Crystal record: BaFe2O4 (Cm)

The starting structure is Materials Project mp-19154.

VASP relaxed the atoms and the lattice in PBE+U, with PBE PAW potentials (O, Fe_pv, Ba_sv_GW), a 520 eV cutoff, Gaussian smearing of 0.05 eV, U = 5.3 eV on Fe d and 3×3×4 k-points along the computed cell's own vectors. r2SCAN was run once at that geometry, with no U, from the same starting spins. The spins are collinear and spin–orbit coupling is left out, so no moment has an orbital part. An atom's moment is the part within a sphere round it, so the atoms' moments needn't add up to the cell's. In a test, such moments on V to Ni lay typically 0.2 to 0.4 μB from measured ordered moments. In a test, a search of spin orders like the one below ended with antiparallel spins for three in four known antiferromagnets, and with parallel ones for seven in eight ferromagnets.

Computing times, on virtual CPUs of a shared Intel Xeon server
Method | k-points | Work | Runs | Total CPU time
PBE+U (VASP) | 3×3×4 | 1 cell of 28 atoms, relaxed | 6 | 5.7 h
r2SCAN (VASP) | 3×3×4 | 1 cell of 28 atoms, fixed geometry | 1 | 2.9 h
A total includes any relaxation, mostly from another method's geometry, and further runs for band edges, spin states, other properties or references, whose cells and meshes can differ.

The relaxed crystal lies within 0.1 Å of the higher symmetry Cmc21. In a test of crystals so near a higher symmetry, about one in twenty had stopped over 1 meV per atom short of its minimum. The PBE+U formation energy is against the pure elements, each relaxed by the same method but with no U on Fe. It includes the fitted corrections of Wang et al. (2021) that the Materials Project uses: −0.687 eV for each O and −2.256 eV for each Fe. In a test on known compounds, such values lay typically 0.05 eV per atom from measured enthalpies, and over 0.18 in one case of ten. It doesn't show whether the crystal is stable against other compounds.

The crystal is monoclinic (Cm). Its 28-atom cell in JSON:
{"lattice_angstrom": [[4.2714, -9.6543, -0.0037], [4.2714, 9.6543, 0.0037], [0.0, 0.0021, 5.4751]], "species": ["O", "O", "O", "O", "O", "O", "O", "O", "O", "O", "O", "O", "O", "O", "O", "O", "Fe", "Fe", "Fe", "Fe", "Fe", "Fe", "Fe", "Fe", "Ba", "Ba", "Ba", "Ba"], "fractional": [[0.2837, 0.7163, 0.1462], [0.7168, 0.2832, 0.6465], [0.4506, 0.5494, 0.2589], [0.5494, 0.4506, 0.761], [0.9214, 0.5025, 0.093], [0.0781, 0.496, 0.5936], [0.4975, 0.0786, 0.093], [0.504, 0.9219, 0.5936], [0.9187, 0.6662, 0.6158], [0.0815, 0.3343, 0.1201], [0.3338, 0.0813, 0.6158], [0.6657, 0.9185, 0.1201], [0.7397, 0.8165, 0.601], [0.259, 0.1834, 0.1004], [0.1835, 0.2603, 0.601], [0.8166, 0.741, 0.1004], [0.919, 0.4985, 0.7476], [0.0812, 0.501, 0.2474], [0.5015, 0.081, 0.7476], [0.499, 0.9188, 0.2474], [0.7632, 0.6763, 0.7691], [0.2363, 0.324, 0.2686], [0.3237, 0.2368, 0.7691], [0.676, 0.7637, 0.2686], [0.62, 0.38, 0.2775], [0.38, 0.62, 0.7765], [0.1296, 0.8704, 0.2457], [0.8705, 0.1295, 0.7449]]}

Spin moments in μB, in the same order of atoms:
PBE+U: 0.00 0.00 0.00 0.00 0.01 0.00 −0.01 0.00 0.24 0.00 −0.24 0.00 0.00 −0.01 0.00 0.01 4.14 −4.11 −4.14 4.11 4.14 4.11 −4.14 −4.11 0.00 0.00 0.00 0.00
r2SCAN: 0.00 0.00 0.00 0.00 0.01 0.00 −0.01 0.00 0.31 0.00 −0.31 0.00 0.00 −0.01 0.00 0.01 3.88 −3.84 −3.88 3.84 3.87 3.82 −3.87 −3.82 0.00 0.00 0.00 0.00

Net spin moment of the 28-atom cell: PBE+U gives 0.00 μB, r2SCAN gives 0.00 μB
Formation energy: PBE+U gives −2.180 eV/atom
Volume: PBE+U gives 16.13 Å³ per atom

In PBE+U the state given has antiparallel spins that cancel, and a gap at the computed k-points. Its spins started with sizes of 5 μB on Fe. The crystal was first relaxed from a start with parallel spins, and two other patterns of signs were then tried at that geometry. The lower lay 223 meV per atom of Fe below the first state, so it was relaxed in its turn and is the one given. The first had parallel spins, with a net moment of 40.00 μB for this cell. An order that wasn't tried may lie lower. The relaxation kept the symmetry of the atoms and their starting spins. Any distortions of under 0.02 Å were then averaged out. The crystal started in the space group Cmc21 and ended in Cm. That change may belong to this one state at 0 K, and need not be seen in a sample.